Au2SbTe (P-6m2)

Au2SbTe was built from Cu2SbTe (P-6m2) by replacing Cu by Au.

Method
We optimised the atoms and lattice with plane-wave r2SCAN, keeping the symmetry. For comparison we relaxed it with the hybrid HSE06.

Computing times, on virtual CPUs of a shared Intel Xeon server
Method | k-points | One run
r2SCAN | 11×11×7 | 52 s on 1 CPU
r2SCAN+SOC | 11×11×7 | 3.8 min on 1 CPU
HSE06 | 9×9×6 | 1.9 min on 6 CPUs
One run is the wall time to compute the 4-atom cell from scratch, at fixed geometry with those k-points, plus any analysis of its bands, orbitals and charges, which differs between methods.

A machine-learned potential finds that this structure, once disturbed, distorts and gains at least 67 meV per atom. The plasma energy is the unscreened one, from the bands' slopes on the Fermi surface, which was sampled on a fine grid of its own, and not on the k-mesh. It is not the plasmon's energy, which is shifted by transitions between bands. Among metals that have been measured, Drude fits to optical data mostly come within 10% of such values for simple and noble metals. They are up to about 40% lower for transition metals and their compounds, and lower still for strongly correlated ones. The mean over directions is a root mean square. Spin-orbit coupling can matter with Au: in tests on metals with 5d elements, it lowered the plasma energy by 5% typically and 17% at most. The product ρλ of resistivity and mean free path follows from the Fermi surface alone, which was sampled on a fine grid of its own, and not on the k-mesh. It assumes one mean free path λ for all electrons, and gives neither ρ nor λ by itself. The smaller it is, the less resistivity a thin film's or wire's surfaces add. As a guide to real films it is rough: among metals that have been measured, fits to resistivity against thickness match it for some, and are larger for most, at times tenfold. The mean over directions is a harmonic one. Spin-orbit coupling can matter with Au: in tests on W and Pt, it raised ρλ by 10 to 25%. HSE06 tends to make a metal's bands too wide and its moments too large, so a GGA is often nearer to measurement.

Structure
The crystal is hexagonal (P-6m2). Its primitive cell in extended XYZ format, in Å:
4
Lattice="4.4433 0 0 -2.2217 3.848 0 0 0 5.6922" pbc="T T T"
Au 0 0 1.395
Au 0 0 4.298
Sb 0 2.565 0
Te 2.222 1.283 2.846

Properties
Property | r2SCAN | HSE06
Formation energy (eV/atom) | 0.055 | 0.052
Volume per atom (Å³) | 24.33 | 24.17
Drude plasma energy (mean over directions), in eV | 6.94 | n/a
Resistivity times mean free path, ρλ (mean over directions), in 10⁻¹⁶ Ω m² | 11.1 | n/a

It has no band gap in r2SCAN. It has none in HSE06 either.

Stability
At 0 K, PBEsol in a DFT program finds no imaginary vibration at the zone centre. In r2SCAN it is unstable against its elements.